Relaxed structures: Al2NP

Films of Al2NP with (11-20) faces were cut to different thicknesses. Each has the bulk's composition, and bare surfaces. Indices refer to the conventional cell of the ordered crystal (P3m1). The in-plane lattice was held at the bulk's, and all atoms relaxed.

The (11-20) surface of Al2NP (P3m1), 5.2 Å film, relaxed in PBEsol (GPAW):
12
Lattice="5.7724 0 0 0 6.0022 0 0 0 16.459" pbc="T T F"
P 3.603 0.813 6.061
Al 2.617 2.798 6.625
N 0.813 2.914 6.765
Al 5.757 1.286 6.858
N 0.721 0.063 8.229
Al 2.678 0.189 8.229
Al 0.341 4.046 8.229
P 3.696 4.089 8.229
Al 5.757 1.286 9.601
N 0.813 2.914 9.694
Al 2.617 2.798 9.833
P 3.603 0.813 10.398
